Relaxed structures: In6AlP5Sb2

Biaxial strain was applied to In6AlP5Sb2 in the (0001) plane. Positive strain is tensile. Indices refer to the conventional cell of the ordered crystal (R3m). The atoms and the rest of the lattice relaxed, so that the only stress is the imposed one.

In6AlP5Sb2 (R3m), relaxed in PBEsol (VASP):
{"group": "R3m", "cell": {"a": 4.235, "c": 73.285}, "sites": [["Al", "3a", 0, 0, 0.1403], ["In", "3a", 0, 0, 0.2842], ["In", "3a", 0, 0, 0.4303], ["In", "3a", 0, 0, 0.5717], ["In", "3a", 0, 0, 0.7181], ["In", "3a", 0, 0, 0.8595], ["In", "3a", 0, 0, 0.9967], ["P", "3a", 0, 0, 0.319], ["P", "3a", 0, 0, 0.4654], ["P", "3a", 0, 0, 0.6065], ["P", "3a", 0, 0, 0.7526], ["P", "3a", 0, 0, 0.894], ["Sb", "3a", 0, 0, 0.035], ["Sb", "3a", 0, 0, 0.1766]]}

In6AlP5Sb2 (R3m), relaxed in MS-B86bl (VASP):
{"group": "R3m", "cell": {"a": 4.274, "c": 74.044}, "sites": [["Al", "3a", 0, 0, 0.1406], ["In", "3a", 0, 0, 0.2843], ["In", "3a", 0, 0, 0.4301], ["In", "3a", 0, 0, 0.5717], ["In", "3a", 0, 0, 0.7178], ["In", "3a", 0, 0, 0.8595], ["In", "3a", 0, 0, 0.9968], ["P", "3a", 0, 0, 0.3191], ["P", "3a", 0, 0, 0.4653], ["P", "3a", 0, 0, 0.6065], ["P", "3a", 0, 0, 0.7524], ["P", "3a", 0, 0, 0.894], ["Sb", "3a", 0, 0, 0.0351], ["Sb", "3a", 0, 0, 0.1768]]}

In6AlP5Sb2 (R3m), -2.4% biaxial strain in the (0001) plane, relaxed in r2SCAN (VASP):
{"group": "R3m", "cell": {"a": 4.152, "c": 74.627}, "sites": [["Al", "3a", 0, 0, 0.1407], ["In", "3a", 0, 0, 0.2845], ["In", "3a", 0, 0, 0.4306], ["In", "3a", 0, 0, 0.5719], ["In", "3a", 0, 0, 0.7184], ["In", "3a", 0, 0, 0.8598], ["In", "3a", 0, 0, 0.997], ["P", "3a", 0, 0, 0.3188], ["P", "3a", 0, 0, 0.4652], ["P", "3a", 0, 0, 0.6062], ["P", "3a", 0, 0, 0.7523], ["P", "3a", 0, 0, 0.8937], ["Sb", "3a", 0, 0, 0.0348], ["Sb", "3a", 0, 0, 0.1762]]}

In6AlP5Sb2 (R3m), -2.4% biaxial strain in the (0001) plane, relaxed in PBEsol (VASP):
{"group": "R3m", "cell": {"a": 4.134, "c": 74.426}, "sites": [["Al", "3a", 0, 0, 0.8595], ["In", "3a", 0, 0, 0.003], ["In", "3a", 0, 0, 0.1401], ["In", "3a", 0, 0, 0.2815], ["In", "3a", 0, 0, 0.428], ["In", "3a", 0, 0, 0.5693], ["In", "3a", 0, 0, 0.7155], ["P", "3a", 0, 0, 0.1063], ["P", "3a", 0, 0, 0.2477], ["P", "3a", 0, 0, 0.3938], ["P", "3a", 0, 0, 0.5348], ["P", "3a", 0, 0, 0.6813], ["Sb", "3a", 0, 0, 0.8238], ["Sb", "3a", 0, 0, 0.9653]]}

In6AlP5Sb2 (R3m), -2.4% biaxial strain in the (0001) plane, relaxed in MS-B86bl (VASP):
{"group": "R3m", "cell": {"a": 4.171, "c": 75.043}, "sites": [["Al", "3a", 0, 0, 0.8593], ["In", "3a", 0, 0, 0.0029], ["In", "3a", 0, 0, 0.1403], ["In", "3a", 0, 0, 0.2818], ["In", "3a", 0, 0, 0.4281], ["In", "3a", 0, 0, 0.5694], ["In", "3a", 0, 0, 0.7154], ["P", "3a", 0, 0, 0.1064], ["P", "3a", 0, 0, 0.2478], ["P", "3a", 0, 0, 0.3938], ["P", "3a", 0, 0, 0.5348], ["P", "3a", 0, 0, 0.6811], ["Sb", "3a", 0, 0, 0.8237], ["Sb", "3a", 0, 0, 0.9652]]}

In6AlP5Sb2 (R3m), -1.2% biaxial strain in the (0001) plane, relaxed in r2SCAN (VASP):
{"group": "R3m", "cell": {"a": 4.203, "c": 74.108}, "sites": [["Al", "3a", 0, 0, 0.8593], ["In", "3a", 0, 0, 0.0031], ["In", "3a", 0, 0, 0.1404], ["In", "3a", 0, 0, 0.2818], ["In", "3a", 0, 0, 0.4282], ["In", "3a", 0, 0, 0.5695], ["In", "3a", 0, 0, 0.7157], ["P", "3a", 0, 0, 0.1062], ["P", "3a", 0, 0, 0.2476], ["P", "3a", 0, 0, 0.3937], ["P", "3a", 0, 0, 0.5347], ["P", "3a", 0, 0, 0.6811], ["Sb", "3a", 0, 0, 0.8235], ["Sb", "3a", 0, 0, 0.9651]]}

In6AlP5Sb2 (R3m), -1.2% biaxial strain in the (0001) plane, relaxed in PBEsol (VASP):
{"group": "R3m", "cell": {"a": 4.184, "c": 73.823}, "sites": [["Al", "3a", 0, 0, 0.1404], ["In", "3a", 0, 0, 0.2843], ["In", "3a", 0, 0, 0.4305], ["In", "3a", 0, 0, 0.5718], ["In", "3a", 0, 0, 0.7183], ["In", "3a", 0, 0, 0.8597], ["In", "3a", 0, 0, 0.9968], ["P", "3a", 0, 0, 0.3189], ["P", "3a", 0, 0, 0.4653], ["P", "3a", 0, 0, 0.6063], ["P", "3a", 0, 0, 0.7525], ["P", "3a", 0, 0, 0.8939], ["Sb", "3a", 0, 0, 0.0349], ["Sb", "3a", 0, 0, 0.1764]]}

In6AlP5Sb2 (R3m), -1.2% biaxial strain in the (0001) plane, relaxed in MS-B86bl (VASP):
{"group": "R3m", "cell": {"a": 4.222, "c": 74.521}, "sites": [["Al", "3a", 0, 0, 0.1406], ["In", "3a", 0, 0, 0.2845], ["In", "3a", 0, 0, 0.4302], ["In", "3a", 0, 0, 0.5718], ["In", "3a", 0, 0, 0.718], ["In", "3a", 0, 0, 0.8596], ["In", "3a", 0, 0, 0.997], ["P", "3a", 0, 0, 0.3191], ["P", "3a", 0, 0, 0.4651], ["P", "3a", 0, 0, 0.6064], ["P", "3a", 0, 0, 0.7522], ["P", "3a", 0, 0, 0.8938], ["Sb", "3a", 0, 0, 0.0349], ["Sb", "3a", 0, 0, 0.1766]]}

In6AlP5Sb2 (R3m), +1.2% biaxial strain in the (0001) plane, relaxed in r2SCAN (VASP):
{"group": "R3m", "cell": {"a": 4.305, "c": 73.12}, "sites": [["Al", "3a", 0, 0, 0.8594], ["In", "3a", 0, 0, 0.0034], ["In", "3a", 0, 0, 0.1407], ["In", "3a", 0, 0, 0.2823], ["In", "3a", 0, 0, 0.4285], ["In", "3a", 0, 0, 0.5699], ["In", "3a", 0, 0, 0.7159], ["P", "3a", 0, 0, 0.1059], ["P", "3a", 0, 0, 0.2474], ["P", "3a", 0, 0, 0.3934], ["P", "3a", 0, 0, 0.5346], ["P", "3a", 0, 0, 0.6808], ["Sb", "3a", 0, 0, 0.8231], ["Sb", "3a", 0, 0, 0.9647]]}

In6AlP5Sb2 (R3m), +1.2% biaxial strain in the (0001) plane, relaxed in PBEsol (VASP):
{"group": "R3m", "cell": {"a": 4.286, "c": 72.769}, "sites": [["Al", "3a", 0, 0, 0.1403], ["In", "3a", 0, 0, 0.284], ["In", "3a", 0, 0, 0.4302], ["In", "3a", 0, 0, 0.5715], ["In", "3a", 0, 0, 0.7179], ["In", "3a", 0, 0, 0.8594], ["In", "3a", 0, 0, 0.9965], ["P", "3a", 0, 0, 0.3192], ["P", "3a", 0, 0, 0.4655], ["P", "3a", 0, 0, 0.6066], ["P", "3a", 0, 0, 0.7527], ["P", "3a", 0, 0, 0.8942], ["Sb", "3a", 0, 0, 0.0352], ["Sb", "3a", 0, 0, 0.1768]]}

In6AlP5Sb2 (R3m), +1.2% biaxial strain in the (0001) plane, relaxed in MS-B86bl (VASP):
{"group": "R3m", "cell": {"a": 4.325, "c": 73.618}, "sites": [["Al", "3a", 0, 0, 0.1406], ["In", "3a", 0, 0, 0.2841], ["In", "3a", 0, 0, 0.43], ["In", "3a", 0, 0, 0.5716], ["In", "3a", 0, 0, 0.7176], ["In", "3a", 0, 0, 0.8594], ["In", "3a", 0, 0, 0.9966], ["P", "3a", 0, 0, 0.3192], ["P", "3a", 0, 0, 0.4654], ["P", "3a", 0, 0, 0.6067], ["P", "3a", 0, 0, 0.7524], ["P", "3a", 0, 0, 0.8942], ["Sb", "3a", 0, 0, 0.0352], ["Sb", "3a", 0, 0, 0.1771]]}

In6AlP5Sb2 (R3m), +2.4% biaxial strain in the (0001) plane, relaxed in r2SCAN (VASP):
{"group": "R3m", "cell": {"a": 4.356, "c": 72.653}, "sites": [["Al", "3a", 0, 0, 0.1406], ["In", "3a", 0, 0, 0.2839], ["In", "3a", 0, 0, 0.43], ["In", "3a", 0, 0, 0.5714], ["In", "3a", 0, 0, 0.7175], ["In", "3a", 0, 0, 0.8591], ["In", "3a", 0, 0, 0.9965], ["P", "3a", 0, 0, 0.3193], ["P", "3a", 0, 0, 0.4655], ["P", "3a", 0, 0, 0.6067], ["P", "3a", 0, 0, 0.7526], ["P", "3a", 0, 0, 0.8942], ["Sb", "3a", 0, 0, 0.0354], ["Sb", "3a", 0, 0, 0.1771]]}

In6AlP5Sb2 (R3m), +2.4% biaxial strain in the (0001) plane, relaxed in PBEsol (VASP):
{"group": "R3m", "cell": {"a": 4.337, "c": 72.266}, "sites": [["Al", "3a", 0, 0, 0.8598], ["In", "3a", 0, 0, 0.0037], ["In", "3a", 0, 0, 0.1408], ["In", "3a", 0, 0, 0.2823], ["In", "3a", 0, 0, 0.4286], ["In", "3a", 0, 0, 0.57], ["In", "3a", 0, 0, 0.7161], ["P", "3a", 0, 0, 0.1057], ["P", "3a", 0, 0, 0.2472], ["P", "3a", 0, 0, 0.3932], ["P", "3a", 0, 0, 0.5344], ["P", "3a", 0, 0, 0.6807], ["Sb", "3a", 0, 0, 0.823], ["Sb", "3a", 0, 0, 0.9646]]}

In6AlP5Sb2 (R3m), +2.4% biaxial strain in the (0001) plane, relaxed in MS-B86bl (VASP):
{"group": "R3m", "cell": {"a": 4.376, "c": 73.146}, "sites": [["Al", "3a", 0, 0, 0.1406], ["In", "3a", 0, 0, 0.284], ["In", "3a", 0, 0, 0.4299], ["In", "3a", 0, 0, 0.5714], ["In", "3a", 0, 0, 0.7175], ["In", "3a", 0, 0, 0.8591], ["In", "3a", 0, 0, 0.9966], ["P", "3a", 0, 0, 0.3193], ["P", "3a", 0, 0, 0.4654], ["P", "3a", 0, 0, 0.6067], ["P", "3a", 0, 0, 0.7525], ["P", "3a", 0, 0, 0.8942], ["Sb", "3a", 0, 0, 0.0355], ["Sb", "3a", 0, 0, 0.1772]]}

In6AlP5Sb2 (R3m), +2.4% biaxial strain in the (0001) plane, other dimensions held, relaxed in r2SCAN (VASP):
{"group": "R3m", "cell": {"a": 4.356, "c": 73.62}, "sites": [["Al", "3a", 0, 0, 0.1407], ["In", "3a", 0, 0, 0.284], ["In", "3a", 0, 0, 0.4301], ["In", "3a", 0, 0, 0.5715], ["In", "3a", 0, 0, 0.7177], ["In", "3a", 0, 0, 0.8592], ["In", "3a", 0, 0, 0.9966], ["P", "3a", 0, 0, 0.3192], ["P", "3a", 0, 0, 0.4654], ["P", "3a", 0, 0, 0.6066], ["P", "3a", 0, 0, 0.7525], ["P", "3a", 0, 0, 0.8941], ["Sb", "3a", 0, 0, 0.0354], ["Sb", "3a", 0, 0, 0.1771]]}

In6AlP5Sb2 (R3m), +2.4% biaxial strain in the (0001) plane, other dimensions held, relaxed in PBEsol (VASP):
{"group": "R3m", "cell": {"a": 4.337, "c": 73.285}, "sites": [["Al", "3a", 0, 0, 0.8596], ["In", "3a", 0, 0, 0.0035], ["In", "3a", 0, 0, 0.1407], ["In", "3a", 0, 0, 0.2822], ["In", "3a", 0, 0, 0.4285], ["In", "3a", 0, 0, 0.5699], ["In", "3a", 0, 0, 0.716], ["P", "3a", 0, 0, 0.1058], ["P", "3a", 0, 0, 0.2474], ["P", "3a", 0, 0, 0.3934], ["P", "3a", 0, 0, 0.5346], ["P", "3a", 0, 0, 0.6808], ["Sb", "3a", 0, 0, 0.823], ["Sb", "3a", 0, 0, 0.9647]]}

In6AlP5Sb2 (R3m), +2.4% biaxial strain in the (0001) plane, other dimensions held, relaxed in MS-B86bl (VASP):
{"group": "R3m", "cell": {"a": 4.376, "c": 74.048}, "sites": [["Al", "3a", 0, 0, 0.1408], ["In", "3a", 0, 0, 0.2839], ["In", "3a", 0, 0, 0.4301], ["In", "3a", 0, 0, 0.5716], ["In", "3a", 0, 0, 0.7176], ["In", "3a", 0, 0, 0.8592], ["In", "3a", 0, 0, 0.9966], ["P", "3a", 0, 0, 0.3191], ["P", "3a", 0, 0, 0.4654], ["P", "3a", 0, 0, 0.6066], ["P", "3a", 0, 0, 0.7524], ["P", "3a", 0, 0, 0.8941], ["Sb", "3a", 0, 0, 0.0354], ["Sb", "3a", 0, 0, 0.1772]]}
